Relaxed structures from a DFT study of Au on Zn's site in ZnInGaO4 (R3m)

They can include metastable forms and reference structures, such as a clean host or a free molecule. Learned potentials proposed many of the starting structures, and made any amorphous part.

A periodic cell (AuGa9In9O36Zn8, net moment 1 μB), relaxed in HSE06:
63
Lattice="-4.966 -8.6013 0 4.966 -8.6013 0 -1.6553 -4.7785 8.5883" pbc="T T T"
Zn -0.005 -11.466 0.012
Au 4.914 -8.567 0.05
O 1.658 -6.692 0.547
O 0.014 -15.005 0.614
O -1.665 -12.427 0.571
O 1.662 -12.429 0.564
O -3.085 -9.69 0.619
O 3.071 -9.714 0.615
O -0.003 -9.549 0.57
O -1.651 -6.689 0.567
O 0 -3.829 0.567
O -0.012 -17.194 2.276
Ga 0 -15.231 2.524
Ga -1.659 -12.426 2.521
Ga 1.66 -12.427 2.519
O 0.003 -11.47 2.497
Ga -3.267 -9.583 2.514
Ga 0 -9.553 2.521
Ga 3.259 -9.587 2.522
Ga -1.642 -6.684 2.539
Ga 1.652 -6.688 2.53
O 0.009 -5.739 2.51
Ga 0.002 -3.837 2.54
O -1.683 -14.33 2.566
O 1.687 -14.33 2.582
O -3.32 -11.499 2.584
O 3.322 -11.499 2.583
O -1.634 -8.578 2.583
O 1.637 -8.579 2.567
O -1.623 -18.129 4.449
O -0.009 -15.334 4.45
O -3.353 -9.533 4.443
O -3.318 -15.287 4.496
O -4.972 -12.448 4.498
O -1.639 -12.418 4.481
O 1.64 -12.415 4.482
O 0.002 -9.574 4.481
O -1.638 -6.672 4.498
In -1.662 -14.337 5.523
In 1.641 -14.341 5.498
In -3.312 -11.467 5.502
In -0.005 -11.466 5.547
In 3.309 -11.453 5.497
In -1.657 -8.6 5.502
In 1.654 -8.594 5.522
In -0.007 -17.198 5.58
In 0.01 -5.74 5.569
O -1.662 -16.242 6.608
O -3.303 -13.364 6.59
O -0.006 -13.392 6.574
O -4.963 -10.515 6.575
O -1.677 -10.499 6.587
O 1.664 -10.499 6.573
O -0.009 -7.659 6.59
O -3.307 -7.645 6.576
O -1.68 -4.763 6.568
Zn -0.041 -13.371 8.542
Zn -4.917 -10.489 8.541
Zn 1.625 -10.482 8.541
Zn -3.308 -7.7 8.542
Zn -3.279 -13.363 8.552
Zn -1.656 -10.514 8.568
Zn 0 -7.684 8.552

A periodic cell (AuGa9In9O36Zn8, charge -1), relaxed in HSE06:
63
Lattice="-4.966 -8.6013 0 4.966 -8.6013 0 -1.6553 -4.7785 8.5883" pbc="T T T"
Zn 0.016 -11.439 0.004
O -1.638 -12.444 0.548
O 1.705 -12.414 0.528
O 0.059 -9.505 0.549
O 1.684 -6.667 0.528
O 0.028 -15.107 0.592
O 3.2 -9.616 0.593
O -1.637 -6.659 0.555
O 0.015 -3.796 0.555
O -2.978 -9.711 0.716
Ga 0.024 -15.287 2.449
O 0.003 -11.43 2.413
Ga 3.354 -9.52 2.449
O 0.067 -17.201 2.479
Ga -1.64 -12.414 2.503
Ga 1.671 -12.394 2.468
Ga 0.033 -9.515 2.504
Ga -1.624 -6.654 2.529
Ga 1.677 -6.662 2.508
O 0.027 -5.71 2.47
Ga 0.019 -3.808 2.529
O -1.657 -14.32 2.569
O 1.703 -14.314 2.581
O -3.304 -11.482 2.587
O 3.35 -11.46 2.585
Ga -3.264 -9.545 2.585
O -1.606 -8.54 2.589
O 1.675 -8.548 2.567
O -1.618 -18.078 4.427
O -0.015 -15.304 4.426
O 1.585 -12.345 4.39
O -3.332 -15.24 4.483
O -4.951 -12.436 4.499
O -1.622 -12.375 4.455
O 0.009 -9.551 4.455
O -3.284 -9.533 4.499
O -1.604 -6.636 4.499
In 1.601 -14.304 5.399
In 3.292 -11.378 5.395
In -1.646 -14.31 5.483
In -3.292 -11.447 5.521
In -1.631 -8.567 5.519
In 1.673 -8.561 5.485
In 0.01 -17.168 5.559
In 0.006 -11.433 5.551
In 0.009 -5.699 5.595
O 3.008 -13.163 6.426
O -0.023 -13.359 6.548
O -4.963 -10.485 6.549
O 1.662 -10.443 6.546
O -3.298 -7.601 6.55
O -1.648 -16.21 6.597
O -3.235 -13.335 6.577
O -1.651 -10.474 6.601
O 0.033 -7.673 6.577
Au -6 -13.697 8.074
Zn -3.261 -19.131 8.513
Zn 0.073 -13.357 8.515
Zn -3.197 -13.317 8.544
Zn -4.958 -10.512 8.524
Zn 0.035 -7.717 8.544
Zn -3.274 -7.595 8.523
Zn -1.633 -10.487 8.58

A periodic cell (AuGa9In9O36Zn8, charge +3, net moment 2 μB), relaxed in HSE06:
63
Lattice="-4.966 -8.6013 0 4.966 -8.6013 0 -1.6553 -4.7785 8.5883" pbc="T T T"
Au -0.066 -17.165 0.162
O 0.051 -15.214 0.489
O -3.252 -9.591 0.546
O 3.268 -9.64 0.49
O 1.668 -6.698 0.542
O -1.665 -12.401 0.565
O 1.647 -12.421 0.565
O -0.026 -9.561 0.565
O -1.635 -6.693 0.572
O 0.013 -3.839 0.572
O -0.037 -17.18 2.2
O -1.627 -14.336 2.437
O 1.669 -8.625 2.437
O 1.647 -14.336 2.486
Ga -1.648 -12.417 2.537
Ga 1.651 -12.422 2.543
O -3.318 -11.46 2.516
O 0.011 -11.474 2.526
O 3.306 -11.461 2.486
Ga -0.003 -9.567 2.537
O -1.666 -8.599 2.515
Ga -1.644 -6.682 2.545
Ga 1.669 -6.698 2.514
O 0.014 -5.742 2.522
Ga -0.001 -3.836 2.545
Ga 0.003 -15.207 2.626
Ga -3.252 -9.591 2.621
Ga 3.238 -9.602 2.625
O -3.278 -15.31 4.448
O -1.606 -18.122 4.48
O -0.006 -15.353 4.48
O -5.017 -12.438 4.51
O -1.666 -12.44 4.471
O 1.699 -12.449 4.51
O -3.382 -9.516 4.479
O 0.008 -9.54 4.471
O -1.669 -6.638 4.51
In 1.621 -14.35 5.547
In -3.316 -11.473 5.535
In -0.007 -11.464 5.523
In 3.306 -11.431 5.546
In -1.654 -8.594 5.535
In 0.038 -5.756 5.498
In -1.668 -14.337 5.553
In 1.651 -8.589 5.553
In -0.011 -17.196 5.652
O -1.674 -16.235 6.612
O -3.334 -13.381 6.584
O -0.009 -13.385 6.581
O -4.966 -10.527 6.604
O -1.671 -10.503 6.576
O 1.656 -10.501 6.581
O -3.298 -7.637 6.605
O -0.01 -7.623 6.584
O -1.693 -4.758 6.805
Zn -3.234 -13.327 8.529
Zn -0.113 -13.343 8.533
Zn -4.829 -10.45 8.539
Zn 1.567 -10.434 8.533
Zn -3.298 -7.796 8.54
Zn -0.008 -7.739 8.529
Zn -1.663 -16.244 8.58
Zn -1.64 -10.522 8.557

A periodic cell (AuGa9In9O36Zn8, charge +3, net moment 2 μB), relaxed in DD-RSH-CAM:
63
Lattice="-4.966 -8.6013 0 4.966 -8.6013 0 -1.6553 -4.7785 8.5883" pbc="T T T"
Au -0.084 -17.154 0.142
O 0.039 -15.206 0.507
O 3.256 -9.634 0.508
O -1.664 -12.41 0.572
O 1.652 -12.423 0.57
O -3.196 -9.623 0.567
O -0.017 -9.557 0.572
O -1.634 -6.69 0.585
O 1.66 -6.693 0.556
O 0.011 -3.842 0.585
O -0.028 -17.186 2.181
O 1.672 -8.622 2.45
O -1.628 -14.339 2.45
O 1.642 -14.337 2.489
Ga -1.649 -12.419 2.537
Ga 1.65 -12.422 2.543
O -3.317 -11.456 2.519
O 0.009 -11.474 2.523
O 3.305 -11.457 2.489
Ga -0.001 -9.565 2.537
O -1.669 -8.602 2.519
Ga 1.665 -6.696 2.521
O 0.01 -5.74 2.53
Ga 0.001 -15.212 2.629
Ga -3.253 -9.59 2.639
Ga 3.242 -9.598 2.628
Ga -1.648 -6.683 2.552
Ga -0.002 -3.833 2.552
O -1.604 -18.122 4.477
O -0.005 -15.355 4.478
O -3.284 -15.307 4.451
O -5.017 -12.436 4.511
O -1.666 -12.437 4.467
O 1.698 -12.449 4.506
O -3.38 -9.517 4.484
O 0.006 -9.541 4.467
O -1.671 -6.64 4.511
In -1.669 -14.337 5.542
In 1.621 -14.348 5.543
In -3.315 -11.473 5.531
In -0.009 -11.463 5.51
In 3.304 -11.432 5.543
In -1.653 -8.595 5.531
In 1.65 -8.589 5.542
In 0.035 -5.754 5.494
In -0.012 -17.196 5.649
O -1.676 -16.234 6.602
O -3.33 -13.378 6.572
O -0.014 -13.382 6.568
O -4.965 -10.525 6.595
O -1.67 -10.504 6.571
O 1.651 -10.498 6.568
O -3.3 -7.64 6.596
O -0.01 -7.628 6.572
O -1.701 -4.753 6.798
Zn -3.208 -13.311 8.521
Zn -0.112 -13.331 8.53
Zn -4.826 -10.451 8.539
Zn 1.557 -10.441 8.53
Zn -3.295 -7.798 8.539
Zn -0.009 -7.77 8.521
Zn -1.663 -16.243 8.585
Zn -1.645 -10.519 8.567

A periodic cell (AuGa9In9O36Zn8, charge +2, net moment 1 μB), relaxed in DD-RSH-CAM:
63
Lattice="-4.966 -8.6013 0 4.966 -8.6013 0 -1.6553 -4.7785 8.5883" pbc="T T T"
Au 4.651 -8.427 0.179
O 0.16 -15.127 0.52
O 3.245 -9.779 0.52
O -1.68 -12.389 0.576
O 1.642 -12.417 0.58
O -3.197 -9.623 0.591
O -0.044 -9.553 0.577
O -1.612 -6.671 0.586
O 1.701 -6.716 0.553
O 0.005 -3.87 0.585
O -0.113 -17.134 2.204
O -1.636 -14.315 2.454
Ga -1.669 -12.398 2.533
Ga 1.646 -12.418 2.55
O -0.003 -11.465 2.521
O -3.343 -11.443 2.524
Ga -0.029 -9.557 2.533
O -1.693 -8.584 2.525
O 1.648 -8.627 2.454
Ga 1.675 -6.7 2.521
O 0.025 -5.747 2.531
Ga 0.022 -15.168 2.583
O 1.681 -14.312 2.553
O 3.304 -11.5 2.553
Ga -3.305 -9.56 2.604
Ga 3.217 -9.635 2.581
Ga -1.64 -6.666 2.553
Ga -0.012 -3.846 2.553
O -1.636 -18.127 4.458
O -3.295 -15.299 4.458
O -0.016 -15.322 4.46
O -5.022 -12.445 4.524
O -1.685 -12.418 4.467
O 1.648 -12.419 4.518
O -3.401 -9.504 4.45
O -0.019 -9.533 4.468
O -1.664 -6.629 4.524
In -1.682 -14.328 5.533
In -3.335 -11.461 5.517
In -0.022 -11.454 5.534
In -1.673 -8.582 5.517
In 1.638 -8.581 5.533
In 0.009 -5.737 5.533
In -0.037 -17.181 5.601
In 1.61 -14.325 5.556
In 3.281 -11.43 5.554
O -1.684 -16.229 6.595
O -3.344 -13.368 6.578
O -0.049 -13.383 6.583
O -4.965 -10.499 6.565
O -1.688 -10.492 6.564
O 1.635 -10.467 6.583
O -3.321 -7.651 6.564
O -0.025 -7.619 6.577
O -1.825 -4.676 6.785
Zn -3.229 -13.29 8.524
Zn -4.821 -10.44 8.52
Zn -3.302 -7.808 8.519
Zn -0.037 -7.761 8.524
Zn -3.325 -19.047 8.562
Zn -1.665 -16.241 8.587
Zn -0.065 -13.401 8.562
Zn -1.608 -10.54 8.563

A periodic cell (AuGa9In9O36Zn8, charge +1), relaxed in DD-RSH-CAM:
63
Lattice="-4.966 -8.6013 0 4.966 -8.6013 0 -1.6553 -4.7785 8.5883" pbc="T T T"
Zn -0.003 -11.467 0.006
Au 4.621 -8.402 0.178
O 0.14 -15.092 0.517
O 3.207 -9.778 0.518
O 1.683 -6.706 0.549
O -1.663 -12.407 0.578
O 1.662 -12.428 0.574
O -0.018 -9.559 0.579
O -1.612 -6.691 0.58
O 0.022 -3.861 0.58
O -3.151 -9.65 0.657
O -0.175 -17.101 2.19
O -1.646 -14.328 2.471
Ga -1.66 -12.419 2.525
Ga 1.656 -12.424 2.539
O 0.006 -11.471 2.516
Ga -3.241 -9.597 2.496
Ga -0.006 -9.555 2.525
O 1.654 -8.613 2.471
Ga -1.629 -6.67 2.547
Ga 1.67 -6.698 2.523
O 0.025 -5.748 2.53
Ga -0.004 -3.854 2.547
Ga 0.017 -15.178 2.564
O 1.685 -14.321 2.554
O -3.331 -11.517 2.602
O 3.313 -11.501 2.554
Ga 3.222 -9.628 2.564
O -1.623 -8.558 2.602
O -3.398 -9.506 4.38
O -1.639 -18.132 4.454
O -3.3 -15.297 4.468
O -0.015 -15.318 4.454
O -5.034 -12.461 4.532
O -1.653 -12.435 4.474
O 1.649 -12.42 4.506
O 0.011 -9.553 4.474
O -1.657 -6.611 4.532
In -1.679 -14.333 5.543
In 1.614 -14.328 5.548
In -3.33 -11.465 5.469
In -0.015 -11.459 5.535
In 3.284 -11.435 5.548
In -1.668 -8.585 5.469
In 1.642 -8.581 5.543
In -0.022 -17.19 5.562
In 0.004 -5.735 5.573
O -4.95 -10.497 6.544
O -1.696 -10.488 6.538
O -3.315 -7.666 6.544
O -1.668 -16.238 6.594
O -3.336 -13.364 6.579
O -0.037 -13.385 6.581
O 1.642 -10.476 6.582
O -0.025 -7.629 6.579
O 3.13 -13.275 6.769
Zn -4.818 -10.46 8.507
Zn -1.622 -10.532 8.546
Zn -3.283 -7.801 8.507
Zn -3.332 -19.05 8.561
Zn -3.315 -13.374 8.567
Zn -0.067 -13.393 8.56
Zn -0.008 -7.645 8.566

A periodic cell (AuGa9In9O36Zn8, net moment 1 μB), relaxed in DD-RSH-CAM:
63
Lattice="-4.966 -8.6013 0 4.966 -8.6013 0 -1.6553 -4.7785 8.5883" pbc="T T T"
Zn -0.004 -11.467 0.017
Au 4.914 -8.566 0.051
O 0.014 -15.017 0.621
O -1.664 -12.428 0.582
O 1.663 -12.429 0.577
O -3.091 -9.686 0.63
O 3.081 -9.708 0.622
O -0.002 -9.549 0.582
O -1.653 -6.689 0.575
O 1.659 -6.693 0.557
O 0 -3.827 0.575
O -0.012 -17.194 2.287
Ga 0 -15.232 2.525
Ga -1.66 -12.426 2.526
Ga 1.661 -12.427 2.524
O 0.003 -11.47 2.5
Ga -3.265 -9.584 2.518
Ga 0 -9.552 2.526
Ga 3.26 -9.587 2.524
Ga -1.644 -6.684 2.542
Ga 1.652 -6.688 2.533
O 0.008 -5.739 2.51
Ga 0.001 -3.836 2.542
O -1.682 -14.33 2.562
O 1.686 -14.33 2.578
O -3.32 -11.5 2.58
O 3.321 -11.498 2.579
O -1.633 -8.577 2.579
O 1.637 -8.58 2.563
O -1.627 -18.132 4.447
O -0.009 -15.329 4.448
O -3.348 -9.536 4.443
O -3.316 -15.288 4.494
O -4.972 -12.446 4.497
O -1.642 -12.418 4.481
O 1.641 -12.416 4.483
O 0.001 -9.572 4.481
O -1.641 -6.674 4.497
In -1.661 -14.337 5.519
In 1.64 -14.341 5.494
In -3.312 -11.468 5.501
In -0.005 -11.465 5.539
In 3.308 -11.451 5.493
In -1.657 -8.6 5.502
In 1.653 -8.595 5.518
In -0.007 -17.198 5.566
In 0.01 -5.74 5.557
O -1.66 -16.243 6.596
O -3.305 -13.367 6.581
O -0.007 -13.391 6.565
O -4.964 -10.511 6.565
O -1.676 -10.5 6.578
O 1.662 -10.5 6.564
O -0.007 -7.656 6.58
O -3.31 -7.647 6.565
O -1.68 -4.763 6.557
Zn -0.04 -13.376 8.547
Zn -4.923 -10.486 8.545
Zn 1.629 -10.48 8.546
Zn -3.313 -7.697 8.546
Zn -3.279 -13.368 8.558
Zn -1.656 -10.513 8.574
Zn 0.005 -7.681 8.557

A periodic cell (AuGa9In9O36Zn8, charge -1), relaxed in DD-RSH-CAM:
63
Lattice="-4.966 -8.6013 0 4.966 -8.6013 0 -1.6553 -4.7785 8.5883" pbc="T T T"
Zn 0.019 -11.44 0.016
O 1.703 -12.413 0.547
O 1.686 -6.667 0.539
O 0.031 -15.076 0.613
O -1.642 -12.434 0.56
O 3.174 -9.635 0.614
O 0.049 -9.506 0.561
O -1.631 -6.663 0.559
O 0.022 -3.8 0.56
O -3.001 -9.698 0.723
O 0.003 -11.43 2.424
O 0.056 -17.195 2.498
Ga 0.024 -15.279 2.458
Ga -1.642 -12.411 2.509
Ga 1.673 -12.395 2.478
Ga 0.03 -9.516 2.511
Ga 3.346 -9.524 2.459
Ga -1.623 -6.658 2.527
Ga 1.68 -6.664 2.51
O 0.029 -5.711 2.477
Ga 0.023 -3.807 2.527
O -1.661 -14.314 2.567
O 1.71 -14.314 2.578
O -3.304 -11.478 2.58
O 3.353 -11.466 2.582
Ga -3.272 -9.54 2.586
O -1.609 -8.543 2.582
O 1.668 -8.547 2.567
O -1.627 -18.088 4.432
O -0.012 -15.292 4.431
O 1.585 -12.344 4.391
O -3.316 -15.248 4.482
O -4.943 -12.429 4.49
O -1.628 -12.378 4.458
O -3.281 -9.536 4.497
O 0.009 -9.544 4.46
O -1.605 -6.646 4.49
In 1.605 -14.306 5.396
In 3.296 -11.381 5.394
In 0.008 -17.167 5.542
In -1.642 -14.309 5.488
In -3.292 -11.446 5.518
In 0.004 -11.435 5.536
In -1.633 -8.567 5.517
In 1.675 -8.564 5.49
In 0.02 -5.705 5.544
O 3.057 -13.192 6.37
O -0.017 -13.356 6.542
O -4.958 -10.478 6.54
O 1.66 -10.45 6.539
O -3.302 -7.608 6.541
O -1.644 -16.211 6.59
O -3.251 -13.344 6.566
O -1.647 -10.476 6.589
O 0.032 -7.656 6.565
Au -6.005 -13.694 8.06
Zn -3.261 -19.121 8.523
Zn 0.065 -13.361 8.526
Zn -3.208 -13.327 8.55
Zn -4.952 -10.504 8.529
Zn 0.039 -7.703 8.549
Zn -3.277 -7.604 8.529
Zn -1.629 -10.489 8.583

A periodic cell (AuGa9In9O36Zn8, atomic moments summing to 0.9 μB), relaxed in r2SCAN:
63
Lattice="-4.966 -8.6013 0 4.966 -8.6013 0 -1.6553 -4.7785 8.5883" pbc="T T T"
Zn -0.004 -11.466 0.012
Au -4.925 -8.57 0.037
O -0.014 -14.989 0.611
O -1.664 -12.427 0.562
O 1.662 -12.426 0.558
O -3.06 -9.714 0.612
O 3.067 -9.7 0.614
O -0.002 -9.549 0.564
O -1.654 -6.688 0.558
O 1.649 -6.688 0.552
O -0.006 -3.832 0.567
O 0.016 -17.196 2.279
Ga -0.001 -15.231 2.521
Ga -1.657 -12.427 2.516
Ga 1.661 -12.425 2.512
O 0.003 -11.47 2.499
Ga -3.256 -9.589 2.524
Ga 0.006 -9.551 2.516
Ga 3.269 -9.579 2.511
Ga -1.646 -6.683 2.534
Ga 1.65 -6.687 2.534
O 0.003 -5.738 2.518
Ga 0.001 -3.835 2.541
O -1.684 -14.329 2.576
O 1.686 -14.329 2.558
O -3.317 -11.5 2.573
O 3.322 -11.495 2.582
O -1.632 -8.577 2.573
O 1.64 -8.578 2.569
O -1.606 -18.12 4.442
O -0.001 -15.34 4.448
O -3.348 -9.536 4.449
O -3.315 -15.287 4.493
O -4.961 -12.445 4.494
O -1.637 -12.415 4.479
O 1.644 -12.422 4.475
O 0.003 -9.575 4.475
O -1.643 -6.676 4.494
In -1.651 -14.337 5.524
In 1.645 -14.34 5.516
In -3.307 -11.466 5.521
In 0.001 -11.468 5.544
In 3.314 -11.451 5.491
In -1.655 -8.602 5.509
In 1.658 -8.597 5.524
In 0.002 -17.197 5.595
In 0.014 -5.743 5.561
O -1.664 -16.242 6.616
O -3.297 -13.367 6.596
O 0 -13.391 6.586
O -4.964 -10.52 6.589
O -1.67 -10.501 6.6
O 1.669 -10.501 6.576
O -0.006 -7.664 6.595
O -3.297 -7.641 6.594
O -1.66 -4.762 6.557
Zn -3.272 -13.357 8.549
Zn -0.038 -13.364 8.547
Zn -4.931 -10.491 8.549
Zn 1.605 -10.483 8.536
Zn -0.01 -7.703 8.547
Zn -1.66 -10.513 8.57
Zn -3.309 -7.684 8.551
